Relaxed structures: SrRuIrO6

One point defect at a time was put into SrRuIrO6: O vacancy; O interstitial; Sr interstitial. The perfect cell has 27 atoms. Its lattice was held, and the atoms relaxed.

SrRuIrO6 (P312), spin-polarized, relaxed in r2SCAN (doubtful):
{"group": "P312", "cell": {"a": 5.259, "c": 5.211}, "sites": [["Ir", "1f", "2/3", "1/3", 0.5], ["O", "6l", 0.0018, 0.3832, 0.7017], ["Ru", "1d", "1/3", "2/3", 0.5], ["Sr", "1a", 0, 0, 0]]}

SrRuIrO6 (P312), spin-polarized, relaxed in r2SCAN+rVV10 (doubtful):
{"group": "P312", "cell": {"a": 5.25, "c": 5.147}, "sites": [["Ir", "1f", "2/3", "1/3", 0.5], ["O", "6l", 0.0018, 0.3834, 0.7042], ["Ru", "1d", "1/3", "2/3", 0.5], ["Sr", "1a", 0, 0, 0]]}

A neutral O interstitial in SrRuIrO6 (P312), 27-atom cell, spin-polarized, relaxed in r2SCAN (doubtful):
28
Lattice="5.2587 0 5.2107 -2.6293 4.5542 5.2107 -2.6293 -4.5542 5.2107" pbc="T T T"
O 2.051 -0.005 3.704
O -1.025 1.773 3.701
O -1.159 -1.98 3.765
Sr -0.15 -0.225 5.046
O 1.509 1.248 6.247
O 0.26 1.879 6.311
O 1.012 -1.774 6.714
O -2.063 -0.046 6.72
O -1.656 -2.864 6.756
O 3.527 -0.161 6.884
O -1.852 2.945 6.914
Ir 2.695 1.426 7.717
Ir -0.017 -3.051 7.795
Ru -2.632 -1.567 7.8
Ru 2.614 -1.598 7.795
Ir -2.686 1.453 7.821
Ru -0.12 3.062 7.792
O 1.57 2.717 8.649
O -1.011 -1.731 8.819
O 1.984 -0.031 8.784
O 1.57 -2.826 8.866
O -3.245 -0.078 8.855
O -1.043 1.722 8.858
Sr 2.623 4.497 10.322
Sr -0.021 -0.033 10.372
O 1.043 -1.806 11.921
O -2.08 -0.011 11.937
O 0.934 1.619 11.982

A neutral O interstitial in SrRuIrO6 (P312), 27-atom cell, spin-polarized, relaxed in PBEsol:
28
Lattice="5.2622 0 5.1097 -2.6311 4.5572 5.1097 -2.6311 -4.5572 5.1097" pbc="T T T"
O 2.056 0.008 3.629
O -1.028 1.798 3.641
O -1.18 -2.01 3.724
Sr -0.141 -0.227 4.921
O 1.498 1.232 6.127
O 0.253 1.866 6.207
O -1.653 -2.862 6.618
O 1.016 -1.782 6.575
O -2.059 -0.035 6.588
O 3.537 -0.152 6.767
O -1.869 2.964 6.792
Ir -0.022 -3.057 7.636
Ru -2.625 -1.555 7.635
Ru 2.612 -1.601 7.647
Ir 2.713 1.425 7.586
Ru -0.124 3.057 7.634
Ir -2.693 1.463 7.672
O 1.562 2.71 8.454
O 2.001 -0.048 8.64
O 1.57 -2.833 8.687
O -1.016 -1.743 8.655
O -3.232 -0.081 8.689
O -1.054 1.746 8.711
Sr -0.02 -0.035 10.169
O 1.068 -1.816 11.671
O -2.103 -0.017 11.684
O 0.936 1.627 11.736
Sr -0.003 -0.045 15.224

A neutral O interstitial in SrRuIrO6 (P312), 27-atom cell, spin-polarized, relaxed in r2SCAN+rVV10 (doubtful):
28
Lattice="5.25 0 5.1469 -2.625 4.5466 5.1469 -2.625 -4.5466 5.1469" pbc="T T T"
O -1.167 -1.994 3.74
O 2.058 -0.005 3.677
O -1.028 1.781 3.675
Sr -0.15 -0.225 4.969
O 1.508 1.244 6.156
O 0.258 1.875 6.221
O 1.009 -1.767 6.617
O -2.06 -0.045 6.621
O -1.658 -2.868 6.664
O 3.532 -0.159 6.804
O -1.851 2.949 6.829
Ir 2.691 1.425 7.625
Ir -0.018 -3.047 7.698
Ru -2.628 -1.565 7.701
Ru 2.608 -1.595 7.7
Ir -2.681 1.45 7.727
Ru -0.118 3.057 7.699
O 1.57 2.716 8.556
O -1.011 -1.728 8.719
O 1.982 -0.03 8.69
O 1.563 -2.816 8.77
O -3.233 -0.08 8.758
O -1.042 1.721 8.765
Sr -0.021 -0.036 10.244
Sr 2.616 4.485 10.184
O 1.038 -1.803 11.761
O -2.074 -0.011 11.777
O 0.934 1.618 11.822

A neutral Sr interstitial in SrRuIrO6 (P312), 27-atom cell, spin-polarized, relaxed in r2SCAN (doubtful):
{"group": "R32", "cell": {"a": 9.108, "c": 15.632}, "sites": [["Ir", "3a", 0, 0, 0], ["Ir", "6c", 0, 0, 0.3166], ["O", "18f", 0.064, 0.8652, 0.9302], ["O", "18f", 0.077, 0.8585, 0.2559], ["O", "18f", 0.1024, 0.889, 0.6112], ["Ru", "9d", 0, 0.6666, 0], ["Sr", "3b", 0, 0, 0.5], ["Sr", "9e", 0, 0.3729, 0.5]]}

A neutral Sr interstitial in SrRuIrO6 (P312), 27-atom cell, spin-polarized, relaxed in PBEsol:
{"group": "R32", "cell": {"a": 9.114, "c": 15.329}, "sites": [["Ir", "3a", 0, 0, 0], ["Ir", "6c", 0, 0, 0.3151], ["O", "18f", 0.0642, 0.8652, 0.93], ["O", "18f", 0.0731, 0.8562, 0.2544], ["O", "18f", 0.103, 0.8916, 0.612], ["Ru", "9d", 0, 0.6662, 0], ["Sr", "3b", 0, 0, 0.5], ["Sr", "9e", 0, 0.3711, 0.5]]}

A neutral Sr interstitial in SrRuIrO6 (P312), 27-atom cell, spin-polarized, relaxed in r2SCAN+rVV10 (doubtful):
{"group": "R32", "cell": {"a": 9.093, "c": 15.441}, "sites": [["Ir", "3a", 0, 0, 0], ["Ir", "6c", 0, 0, 0.3148], ["O", "18f", 0.062, 0.8644, 0.9289], ["O", "18f", 0.0759, 0.8566, 0.2542], ["O", "18f", 0.1051, 0.8912, 0.6122], ["Ru", "9d", 0, 0.6668, 0], ["Sr", "3b", 0, 0, 0.5], ["Sr", "9e", 0, 0.3713, 0.5]]}
